Relaxed structures: BN

Hydrostatic pressure was applied to BN. The atoms and the lattice relaxed at each pressure.

BN (F-43m), relaxed in MS2 (GPAW):
{"group": "F-43m", "cell": {"a": 3.601}, "sites": [["B", "4a", 0, 0, 0], ["N", "4d", 0.25, 0.25, 0.75]]}

BN (F-43m), at 1.5 GPa, relaxed in PBE (VASP):
{"group": "F-43m", "cell": {"a": 3.621}, "sites": [["B", "4a", 0, 0, 0], ["N", "4d", 0.25, 0.25, 0.75]]}

BN (F-43m), at 1.5 GPa, relaxed in revPBE (Quantum ESPRESSO):
{"group": "F-43m", "cell": {"a": 3.626}, "sites": [["B", "4a", 0, 0, 0], ["N", "4d", 0.25, 0.25, 0.75]]}

BN (F-43m), at 1.5 GPa, relaxed in MS2 (GPAW):
{"group": "F-43m", "cell": {"a": 3.596}, "sites": [["B", "4a", 0, 0, 0], ["N", "4d", 0.25, 0.25, 0.75]]}

BN (F-43m), at 3 GPa, relaxed in PBE (VASP):
{"group": "F-43m", "cell": {"a": 3.616}, "sites": [["B", "4a", 0, 0, 0], ["N", "4d", 0.25, 0.25, 0.75]]}

BN (F-43m), at 3 GPa, relaxed in revPBE (Quantum ESPRESSO):
{"group": "F-43m", "cell": {"a": 3.621}, "sites": [["B", "4a", 0, 0, 0], ["N", "4d", 0.25, 0.25, 0.75]]}

BN (F-43m), at 3 GPa, relaxed in MS2 (GPAW):
{"group": "F-43m", "cell": {"a": 3.592}, "sites": [["B", "4a", 0, 0, 0], ["N", "4d", 0.25, 0.25, 0.75]]}

BN (F-43m), at 6 GPa, relaxed in PBE (VASP):
{"group": "F-43m", "cell": {"a": 3.607}, "sites": [["B", "4a", 0, 0, 0], ["N", "4d", 0.25, 0.25, 0.75]]}

BN (F-43m), at 6 GPa, relaxed in revPBE (Quantum ESPRESSO):
{"group": "F-43m", "cell": {"a": 3.612}, "sites": [["B", "4a", 0, 0, 0], ["N", "4d", 0.25, 0.25, 0.75]]}

BN (F-43m), at 6 GPa, relaxed in MS2 (GPAW):
{"group": "F-43m", "cell": {"a": 3.583}, "sites": [["B", "4a", 0, 0, 0], ["N", "4d", 0.25, 0.25, 0.75]]}
